Relaxed structures: NbIr

In NbIr, one Nb atom in 16 was replaced by Y or Lu. All runs used one cell of 32 atoms, in which the atoms and the lattice relaxed.

Y substituting for Nb in NbIr (P4/mmm), 1 in 16, relaxed in r2SCAN:
{"group": "I4/mmm", "cell": {"a": 8.162, "c": 15.444}, "sites": [["Ir", "16n", 0, 0.2483, 0.3723], ["Ir", "16n", 0, 0.2569, 0.1269], ["Nb", "2b", 0, 0, 0.5], ["Nb", "4c", 0, 0.5, 0], ["Nb", "4d", 0, 0.5, 0.25], ["Nb", "4e", 0, 0, 0.2454], ["Nb", "8f", 0.25, 0.25, 0.25], ["Nb", "8h", 0.2362, 0.2362, 0.5], ["Y", "2a", 0, 0, 0]]}

Y substituting for Nb in NbIr (P4/mmm), 1 in 16, relaxed in PBEsol:
{"group": "I4/mmm", "cell": {"a": 8.096, "c": 15.403}, "sites": [["Ir", "16n", 0, 0.2483, 0.3728], ["Ir", "16n", 0, 0.2567, 0.1267], ["Nb", "2b", 0, 0, 0.5], ["Nb", "4c", 0, 0.5, 0], ["Nb", "4d", 0, 0.5, 0.25], ["Nb", "4e", 0, 0, 0.2455], ["Nb", "8f", 0.25, 0.25, 0.25], ["Nb", "8h", 0.2372, 0.2372, 0.5], ["Y", "2a", 0, 0, 0]]}

Y substituting for Nb in NbIr (P4/mmm), 1 in 16, relaxed in r2SCAN+SOC:
{"group": "I4/mmm", "cell": {"a": 8.157, "c": 15.462}, "sites": [["Ir", "16n", 0, 0.2483, 0.3723], ["Ir", "16n", 0, 0.2569, 0.1269], ["Nb", "2b", 0, 0, 0.5], ["Nb", "4c", 0, 0.5, 0], ["Nb", "4d", 0, 0.5, 0.25], ["Nb", "4e", 0, 0, 0.2454], ["Nb", "8f", 0.25, 0.25, 0.25], ["Nb", "8h", 0.2362, 0.2362, 0.5], ["Y", "2a", 0, 0, 0]]}

Y substituting for Nb in NbIr (P4/mmm), 1 in 16, relaxed in HSE06:
{"group": "I4/mmm", "cell": {"a": 8.129, "c": 15.368}, "sites": [["Ir", "16n", 0, 0.2482, 0.3718], ["Ir", "16n", 0, 0.2568, 0.1268], ["Nb", "2b", 0, 0, 0.5], ["Nb", "4c", 0, 0.5, 0], ["Nb", "4d", 0, 0.5, 0.25], ["Nb", "4e", 0, 0, 0.2454], ["Nb", "8f", 0.25, 0.25, 0.25], ["Nb", "8h", 0.2349, 0.2349, 0.5], ["Y", "2a", 0, 0, 0]]}

Lu substituting for Nb in NbIr (P4/mmm), 1 in 16, relaxed in r2SCAN:
{"group": "I4/mmm", "cell": {"a": 8.152, "c": 15.417}, "sites": [["Ir", "16n", 0, 0.2485, 0.3726], ["Ir", "16n", 0, 0.2552, 0.1256], ["Lu", "2a", 0, 0, 0], ["Nb", "2b", 0, 0, 0.5], ["Nb", "4c", 0, 0.5, 0], ["Nb", "4d", 0, 0.5, 0.25], ["Nb", "4e", 0, 0, 0.2457], ["Nb", "8f", 0.25, 0.25, 0.25], ["Nb", "8h", 0.2381, 0.2381, 0.5]]}

Lu substituting for Nb in NbIr (P4/mmm), 1 in 16, relaxed in PBEsol:
{"group": "I4/mmm", "cell": {"a": 8.086, "c": 15.382}, "sites": [["Ir", "16n", 0, 0.2485, 0.3731], ["Ir", "16n", 0, 0.2552, 0.1257], ["Lu", "2a", 0, 0, 0], ["Nb", "2b", 0, 0, 0.5], ["Nb", "4c", 0, 0.5, 0], ["Nb", "4d", 0, 0.5, 0.25], ["Nb", "4e", 0, 0, 0.2459], ["Nb", "8f", 0.25, 0.25, 0.25], ["Nb", "8h", 0.2391, 0.2391, 0.5]]}

Lu substituting for Nb in NbIr (P4/mmm), 1 in 16, relaxed in r2SCAN+SOC:
{"group": "I4/mmm", "cell": {"a": 8.146, "c": 15.433}, "sites": [["Ir", "16n", 0, 0.2485, 0.3726], ["Ir", "16n", 0, 0.2551, 0.1256], ["Lu", "2a", 0, 0, 0], ["Nb", "2b", 0, 0, 0.5], ["Nb", "4c", 0, 0.5, 0], ["Nb", "4d", 0, 0.5, 0.25], ["Nb", "4e", 0, 0, 0.2456], ["Nb", "8f", 0.25, 0.25, 0.25], ["Nb", "8h", 0.2382, 0.2382, 0.5]]}

Lu substituting for Nb in NbIr (P4/mmm), 1 in 16, relaxed in HSE06:
{"group": "I4/mmm", "cell": {"a": 8.123, "c": 15.343}, "sites": [["Ir", "16n", 0, 0.2484, 0.3719], ["Ir", "16n", 0, 0.2557, 0.1257], ["Lu", "2a", 0, 0, 0], ["Nb", "2b", 0, 0, 0.5], ["Nb", "4c", 0, 0.5, 0], ["Nb", "4d", 0, 0.5, 0.25], ["Nb", "4e", 0, 0, 0.2453], ["Nb", "8f", 0.25, 0.25, 0.25], ["Nb", "8h", 0.236, 0.236, 0.5]]}

Lu substituting for Nb in NbIr (P4/mmm), 1 in 16, relaxed in HSE12s:
{"group": "I4/mmm", "cell": {"a": 8.112, "c": 15.309}, "sites": [["Ir", "16n", 0, 0.2485, 0.372], ["Ir", "16n", 0, 0.2557, 0.1258], ["Lu", "2a", 0, 0, 0], ["Nb", "2b", 0, 0, 0.5], ["Nb", "4c", 0, 0.5, 0], ["Nb", "4d", 0, 0.5, 0.25], ["Nb", "4e", 0, 0, 0.2456], ["Nb", "8f", 0.25, 0.25, 0.25], ["Nb", "8h", 0.2363, 0.2363, 0.5]]}
